Relaxed structures: Fe

Films of Fe with (001) faces were cut to different thicknesses. Each has the bulk's composition, and bare surfaces. The in-plane lattice was held at the bulk's, and all atoms relaxed.

The (001) surface of Fe (Fd-3m), 4.4 Å film, spin-polarized, relaxed in PBE (GPAW):
8
Lattice="4.6927 0 0 0 4.6927 0 0 0 16.3089" pbc="T T F"
Fe 1.101 0 6.481
Fe 3.592 0 6.481
Fe 0 2.346 7.456
Fe 2.346 1.173 8.154
Fe 2.346 3.52 8.154
Fe 0 0 8.853
Fe 1.101 2.346 9.828
Fe 3.592 2.346 9.828

The (001) surface of Fe (Fd-3m), 6.1 Å film, spin-polarized, relaxed in PBE (GPAW):
11
Lattice="4.6927 0 0 0 4.6927 0 0 0 17.9633" pbc="T T F"
Fe 1.092 0 6.483
Fe 3.601 0 6.483
Fe 0 2.346 7.479
Fe 2.346 1.181 8.099
Fe 2.346 3.511 8.099
Fe 0 0 8.982
Fe 1.181 2.346 9.865
Fe 3.511 2.346 9.865
Fe 2.346 0 10.484
Fe 0 1.092 11.48
Fe 0 3.601 11.48

The (001) surface of Fe (Fd-3m), 7.7 Å film, spin-polarized, relaxed in PBE (GPAW):
14
Lattice="4.6927 0 0 0 4.6927 0 0 0 19.6178" pbc="T T F"
Fe 1.094 0 6.491
Fe 3.599 0 6.491
Fe 0 2.346 7.479
Fe 2.346 1.175 8.113
Fe 2.346 3.518 8.113
Fe 0 0 8.976
Fe 1.173 2.346 9.809
Fe 3.52 2.346 9.809
Fe 2.346 0 10.642
Fe 0 1.175 11.505
Fe 0 3.518 11.505
Fe 2.346 2.346 12.139
Fe 1.252 0 13.127
Fe 3.44 0 13.127
